Relaxed structures: LaSm3N4

A uniaxial stress strained LaSm3N4 along [110]. Positive strain is tensile. The atoms and the rest of the lattice relaxed, so that the only stress is the imposed one.

LaSm3N4 (Pm-3m), spin-polarized, relaxed in r2SCAN:
{"group": "Pm-3m", "cell": {"a": 5.116}, "sites": [["La", "1a", 0, 0, 0], ["N", "1b", 0.5, 0.5, 0.5], ["N", "3d", 0, 0, 0.5], ["Sm", "3c", 0, 0.5, 0.5]]}

LaSm3N4 (Pm-3m), -1.2% uniaxial strain along [110], spin-polarized, relaxed in PBEsol:
{"group": "Cmmm", "cell": {"a": 7.056, "b": 7.167, "c": 5.064}, "sites": [["La", "2a", 0, 0, 0], ["N", "2c", 0, 0.5, 0.5], ["N", "2d", 0, 0, 0.5], ["N", "4e", 0.25, 0.25, 0], ["Sm", "2b", 0, 0.5, 0], ["Sm", "4f", 0.25, 0.25, 0.5]]}

LaSm3N4 (Pm-3m), -1.2% uniaxial strain along [110], spin-polarized, relaxed in r2SCAN:
{"group": "Cmmm", "cell": {"a": 7.148, "b": 7.256, "c": 5.131}, "sites": [["La", "2a", 0, 0, 0], ["N", "2c", 0, 0.5, 0.5], ["N", "2d", 0, 0, 0.5], ["N", "4e", 0.25, 0.25, 0], ["Sm", "2b", 0, 0.5, 0], ["Sm", "4f", 0.25, 0.25, 0.5]]}

LaSm3N4 (Pm-3m), -2.4% uniaxial strain along [110], spin-polarized, relaxed in PBEsol:
{"group": "Cmmm", "cell": {"a": 6.97, "b": 7.194, "c": 5.077}, "sites": [["La", "2a", 0, 0, 0], ["N", "2c", 0, 0.5, 0.5], ["N", "2d", 0, 0, 0.5], ["N", "4e", 0.25, 0.25, 0], ["Sm", "2b", 0, 0.5, 0], ["Sm", "4f", 0.25, 0.25, 0.5]]}

LaSm3N4 (Pm-3m), -2.4% uniaxial strain along [110], spin-polarized, relaxed in r2SCAN:
{"group": "Cmmm", "cell": {"a": 7.061, "b": 7.28, "c": 5.145}, "sites": [["La", "2a", 0, 0, 0], ["N", "2c", 0, 0.5, 0.5], ["N", "2d", 0, 0, 0.5], ["N", "4e", 0.25, 0.25, 0], ["Sm", "2b", 0, 0.5, 0], ["Sm", "4f", 0.25, 0.25, 0.5]]}

LaSm3N4 (Pm-3m), -3.6% uniaxial strain along [110], spin-polarized, relaxed in PBEsol:
{"group": "Cmmm", "cell": {"a": 6.885, "b": 7.223, "c": 5.088}, "sites": [["La", "2a", 0, 0, 0], ["N", "2c", 0, 0.5, 0.5], ["N", "2d", 0, 0, 0.5], ["N", "4e", 0.25, 0.25, 0], ["Sm", "2b", 0, 0.5, 0], ["Sm", "4f", 0.25, 0.25, 0.5]]}

LaSm3N4 (Pm-3m), -3.6% uniaxial strain along [110], spin-polarized, relaxed in r2SCAN:
{"group": "Cmmm", "cell": {"a": 6.975, "b": 7.305, "c": 5.158}, "sites": [["La", "2a", 0, 0, 0], ["N", "2c", 0, 0.5, 0.5], ["N", "2d", 0, 0, 0.5], ["N", "4e", 0.25, 0.25, 0], ["Sm", "2b", 0, 0.5, 0], ["Sm", "4f", 0.25, 0.25, 0.5]]}

LaSm3N4 (Pm-3m), -3.6% uniaxial strain along [110], other dimensions held, spin-polarized, relaxed in PBEsol:
{"group": "Cmmm", "cell": {"a": 6.885, "b": 7.142, "c": 5.05}, "sites": [["La", "2a", 0, 0, 0], ["N", "2c", 0, 0.5, 0.5], ["N", "2d", 0, 0, 0.5], ["N", "4e", 0.25, 0.25, 0], ["Sm", "2b", 0, 0.5, 0], ["Sm", "4f", 0.25, 0.25, 0.5]]}

LaSm3N4 (Pm-3m), -3.6% uniaxial strain along [110], other dimensions held, spin-polarized, relaxed in r2SCAN:
{"group": "Cmmm", "cell": {"a": 6.975, "b": 7.235, "c": 5.116}, "sites": [["La", "2a", 0, 0, 0], ["N", "2c", 0, 0.5, 0.5], ["N", "2d", 0, 0, 0.5], ["N", "4e", 0.25, 0.25, 0], ["Sm", "2b", 0, 0.5, 0], ["Sm", "4f", 0.25, 0.25, 0.5]]}
